Relaxed structures: BaSr2RuSb2O6

Biaxial strain was applied to BaSr2RuSb2O6 in the (0001) plane. Positive strain is tensile. The atoms and the rest of the lattice relaxed, so that the only stress is the imposed one.

BaSr2RuSb2O6 (P3m1), +1% biaxial strain in the (0001) plane, relaxed in r2SCAN (VASP):
{"group": "P3m1", "cell": {"a": 5.766, "c": 6.753}, "sites": [["Ba", "1c", "2/3", "1/3", 0.6375], ["O", "3d", 0.1715, 0.3429, 0.6857], ["O", "3d", 0.336, 0.168, 0.3071], ["Ru", "1a", 0, 0, 0.5], ["Sb", "1b", "1/3", "2/3", 0.8737], ["Sb", "1c", "2/3", "1/3", 0.1323], ["Sr", "1a", 0, 0, 0.0001], ["Sr", "1b", "1/3", "2/3", 0.3781]]}

BaSr2RuSb2O6 (P3m1), +1% biaxial strain in the (0001) plane, relaxed in PBEsol (Quantum ESPRESSO):
{"group": "P3m1", "cell": {"a": 5.723, "c": 6.702}, "sites": [["Ba", "1c", "2/3", "1/3", 0.6387], ["O", "3d", 0.1692, 0.3383, 0.6803], ["O", "3d", 0.3302, 0.1651, 0.3103], ["Ru", "1a", 0, 0, 0.4998], ["Sb", "1b", "1/3", "2/3", 0.8805], ["Sb", "1c", "2/3", "1/3", 0.1292], ["Sr", "1a", 0, 0, 0.9992], ["Sr", "1b", "1/3", "2/3", 0.3807]]}

BaSr2RuSb2O6 (P3m1), +2% biaxial strain in the (0001) plane, relaxed in r2SCAN (VASP):
{"group": "P3m1", "cell": {"a": 5.823, "c": 6.722}, "sites": [["Ba", "1c", "2/3", "1/3", 0.6378], ["O", "3d", 0.1719, 0.3438, 0.6852], ["O", "3d", 0.3366, 0.1683, 0.3074], ["Ru", "1a", 0, 0, 0.5001], ["Sb", "1b", "1/3", "2/3", 0.8727], ["Sb", "1c", "2/3", "1/3", 0.1335], ["Sr", "1a", 0, 0, 0.0002], ["Sr", "1b", "1/3", "2/3", 0.378]]}

BaSr2RuSb2O6 (P3m1), +2% biaxial strain in the (0001) plane, relaxed in PBEsol (Quantum ESPRESSO):
{"group": "P3m1", "cell": {"a": 5.78, "c": 6.669}, "sites": [["Ba", "1c", "2/3", "1/3", 0.6389], ["O", "3d", 0.1693, 0.3387, 0.6799], ["O", "3d", 0.3302, 0.1651, 0.3105], ["Ru", "1a", 0, 0, 0.4999], ["Sb", "1b", "1/3", "2/3", 0.8795], ["Sb", "1c", "2/3", "1/3", 0.1305], ["Sr", "1a", 0, 0, 0.9993], ["Sr", "1b", "1/3", "2/3", 0.3807]]}

BaSr2RuSb2O6 (P3m1), +3% biaxial strain in the (0001) plane, relaxed in r2SCAN (VASP):
{"group": "P3m1", "cell": {"a": 5.88, "c": 6.692}, "sites": [["Ba", "1c", "2/3", "1/3", 0.6379], ["O", "3d", 0.1724, 0.3448, 0.6849], ["O", "3d", 0.3373, 0.1687, 0.3075], ["Ru", "1a", 0, 0, 0.5002], ["Sb", "1b", "1/3", "2/3", 0.8717], ["Sb", "1c", "2/3", "1/3", 0.1346], ["Sr", "1a", 0, 0, 0.0005], ["Sr", "1b", "1/3", "2/3", 0.3779]]}

BaSr2RuSb2O6 (P3m1), +3% biaxial strain in the (0001) plane, relaxed in PBEsol (Quantum ESPRESSO):
{"group": "P3m1", "cell": {"a": 5.837, "c": 6.638}, "sites": [["Ba", "1c", "2/3", "1/3", 0.6391], ["O", "3d", 0.1694, 0.3389, 0.6795], ["O", "3d", 0.3301, 0.1651, 0.3106], ["Ru", "1a", 0, 0, 0.4999], ["Sb", "1b", "1/3", "2/3", 0.8785], ["Sb", "1c", "2/3", "1/3", 0.132], ["Sr", "1a", 0, 0, 0.9994], ["Sr", "1b", "1/3", "2/3", 0.3808]]}

BaSr2RuSb2O6 (P3m1), +3% biaxial strain in the (0001) plane, other dimensions held, relaxed in r2SCAN (VASP):
{"group": "P3m1", "cell": {"a": 5.88, "c": 6.788}, "sites": [["Ba", "1c", "2/3", "1/3", 0.6384], ["O", "3d", 0.1722, 0.3444, 0.6841], ["O", "3d", 0.3371, 0.1686, 0.3078], ["Ru", "1a", 0, 0, 0.4999], ["Sb", "1b", "1/3", "2/3", 0.8683], ["Sb", "1c", "2/3", "1/3", 0.1374], ["Sr", "1a", 0, 0, 0.0015], ["Sr", "1b", "1/3", "2/3", 0.3788]]}

BaSr2RuSb2O6 (P3m1), +3% biaxial strain in the (0001) plane, other dimensions held, relaxed in PBEsol (Quantum ESPRESSO):
{"group": "P3m1", "cell": {"a": 5.837, "c": 6.734}, "sites": [["Ba", "1c", "2/3", "1/3", 0.6398], ["O", "3d", 0.1691, 0.3383, 0.678], ["O", "3d", 0.33, 0.165, 0.3114], ["Ru", "1a", 0, 0, 0.4996], ["Sb", "1b", "1/3", "2/3", 0.8751], ["Sb", "1c", "2/3", "1/3", 0.135], ["Sr", "1a", 0, 0, 0.0006], ["Sr", "1b", "1/3", "2/3", 0.3817]]}
